Relaxed structures: Pd2Au3CuSn6

Films of Pd2Au3CuSn6 with (110) faces were cut to different thicknesses. Each has the bulk's composition, and bare surfaces. Indices refer to the conventional cell of the ordered crystal (C2/m). On the hexagonal axes of the simpler crystal in which Cu and Pd aren't told apart, (110) is of the type {21-30}. The in-plane lattice was held at the bulk's, and all atoms relaxed.

Pd2Au3CuSn6 (C2/m), relaxed in PBEsol:
{"group": "C2/m", "cell": {"a": 21.865, "b": 4.158, "c": 5.475, "beta": 90.07}, "sites": [["Au", "2d", 0, 0.5, 0.5], ["Au", "4i", 0.1673, 0, 0.4983], ["Cu", "2b", 0, 0.5, 0], ["Pd", "4i", 0.1649, 0, 0.9988], ["Sn", "4i", 0.0549, 0, 0.2292], ["Sn", "4i", 0.1096, 0.5, 0.7637], ["Sn", "4i", 0.2231, 0.5, 0.2292]]}

The (110) surface of Pd2Au3CuSn6 (C2/m), 4.1 Å film, relaxed in r2SCAN:
12
Lattice="5.5233 0.0007 0 -0.0114 11.1855 0 0 0 16.6343" pbc="T T F"
Sn 1.277 5.985 6.514
Sn 4.244 2.459 7.255
Sn 4.234 9.502 7.261
Cu 0 0.388 8.317
Au 2.762 0.388 8.317
Pd -0.003 4.532 8.315
Au 2.759 4.498 8.312
Pd 5.515 7.43 8.319
Au 2.753 7.464 8.323
Sn 1.278 2.46 9.374
Sn 1.268 9.503 9.379
Sn 4.235 5.977 10.121

The (110) surface of Pd2Au3CuSn6 (C2/m), 4.1 Å film, relaxed in PBEsol:
12
Lattice="5.4743 -0.0002 0 -0.0133 11.1284 0 0 0 16.6343" pbc="T T F"
Sn 1.249 5.952 6.493
Sn 4.194 2.453 7.28
Sn 4.181 9.446 7.283
Cu 0 0.386 8.317
Au 2.737 0.386 8.317
Pd -0.002 4.519 8.318
Au 2.735 4.504 8.313
Au 2.726 7.396 8.322
Pd 5.463 7.381 8.316
Sn 1.28 2.454 9.351
Sn 1.267 9.447 9.354
Sn 4.212 5.948 10.141

The (110) surface of Pd2Au3CuSn6 (C2/m), 8.2 Å film, relaxed in r2SCAN:
24
Lattice="5.5233 0.0007 0 -0.0114 11.1855 0 0 0 20.7204" pbc="T T F"
Sn 4.246 9.471 6.714
Au 2.756 7.208 7.137
Pd 0.012 7.043 7.208
Sn 1.557 4.734 7.308
Sn 3.949 2.61 7.828
Cu 5.385 0.131 8.331
Au 2.746 0.127 8.354
Sn 1.184 9.033 8.606
Pd 5.488 4.246 9.445
Sn 4.246 6.669 9.451
Sn 1.17 1.847 9.88
Au 2.759 4.235 9.869
Sn 4.342 10.891 10.84
Au 2.753 8.502 10.851
Sn 1.266 6.069 11.269
Pd 0.024 8.491 11.276
Sn 4.328 3.704 12.115
Cu 0.138 1.421 12.39
Au 2.777 1.425 12.367
Sn 1.563 10.127 12.893
Sn 3.955 8.003 13.412
Pd 5.501 5.694 13.512
Au 2.756 5.529 13.583
Sn 1.266 3.267 14.007

The (110) surface of Pd2Au3CuSn6 (C2/m), 8.2 Å film, relaxed in PBEsol:
24
Lattice="5.4743 -0.0002 0 -0.0133 11.1284 0 0 0 20.7204" pbc="T T F"
Sn 4.168 9.402 6.766
Pd 5.457 6.996 7.204
Au 2.703 7.132 7.152
Sn 1.488 4.685 7.327
Sn 3.962 2.58 7.856
Cu 5.362 0.142 8.31
Au 2.716 0.117 8.362
Sn 1.159 8.967 8.618
Pd 5.437 4.221 9.51
Sn 4.192 6.622 9.452
Sn 1.172 1.822 9.919
Au 2.726 4.195 9.864
Sn 4.289 10.85 10.802
Au 2.735 8.477 10.857
Pd 0.024 8.45 11.21
Sn 1.269 6.05 11.268
Sn 4.302 3.705 12.102
Cu 0.112 1.401 12.41
Au 2.758 1.426 12.359
Sn 1.499 10.092 12.864
Sn 3.973 7.987 13.393
Pd 0.004 5.675 13.516
Au 2.758 5.54 13.569
Sn 1.293 3.269 13.954

The (110) surface of Pd2Au3CuSn6 (C2/m), 12.3 Å film, relaxed in r2SCAN:
36
Lattice="5.5233 0.0007 0 -0.0114 11.1855 0 0 0 24.8065" pbc="T T F"
Sn 4.118 9.696 6.708
Pd 5.47 7.436 7.103
Au 2.693 7.327 7.177
Sn 1.061 5.012 7.388
Sn 4.389 2.693 7.892
Cu 5.519 0.294 8.317
Au 2.79 0.297 8.352
Sn 1.233 9.174 8.679
Sn 4.313 6.624 9.331
Au 2.747 4.287 9.488
Pd 0.001 4.265 9.916
Sn 1.28 1.882 10.042
Sn 4.306 10.742 10.63
Au 2.781 8.342 10.933
Pd 0.036 8.372 11.118
Sn 1.381 5.961 11.488
Sn 4.051 3.54 11.989
Cu 0 1.163 12.403
Au 2.762 1.164 12.403
Sn 1.461 9.973 12.817
Sn 4.131 7.552 13.318
Pd 5.477 5.141 13.689
Au 2.731 5.171 13.874
Sn 1.206 2.771 14.177
Sn 4.244 0.446 14.765
Pd 5.511 9.248 14.89
Au 2.765 9.226 15.319
Sn 1.199 6.889 15.475
Sn 4.279 4.339 16.127
Cu 0.005 2.034 16.489
Au 2.734 2.031 16.454
Sn 1.124 10.821 16.914
Sn 4.451 8.501 17.418
Au 2.819 6.186 17.629
Pd 0.042 6.077 17.703
Sn 1.394 3.817 18.099

The (110) surface of Pd2Au3CuSn6 (C2/m), 12.3 Å film, relaxed in PBEsol:
36
Lattice="5.4743 -0.0002 0 -0.0133 11.1284 0 0 0 24.8065" pbc="T T F"
Sn 4.084 9.639 6.756
Pd 5.426 7.389 7.115
Au 2.674 7.271 7.196
Sn 1.052 4.979 7.404
Sn 4.334 2.673 7.915
Cu 0.01 0.297 8.317
Au 2.757 0.31 8.352
Sn 1.227 9.118 8.701
Sn 4.28 6.596 9.348
Au 2.722 4.275 9.513
Pd 0 4.24 9.918
Sn 1.273 1.873 10.068
Sn 4.262 10.697 10.62
Au 2.756 8.303 10.937
Pd 0.033 8.335 11.12
Sn 1.365 5.932 11.496
Sn 4.022 3.519 11.993
Cu 0 1.158 12.403
Au 2.737 1.157 12.403
Sn 1.439 9.925 12.814
Sn 4.096 7.511 13.31
Pd 5.428 5.108 13.686
Au 2.705 5.14 13.87
Sn 1.199 2.747 14.186
Sn 4.201 0.442 14.739
Pd 5.461 9.203 14.888
Au 2.739 9.168 15.293
Sn 1.181 6.847 15.458
Sn 4.234 4.325 16.106
Au 2.717 2.005 16.454
Cu 5.464 2.017 16.49
Sn 1.127 10.77 16.891
Sn 4.409 8.464 17.402
Au 2.787 6.173 17.611
Pd 0.035 6.054 17.691
Sn 1.377 3.804 18.05
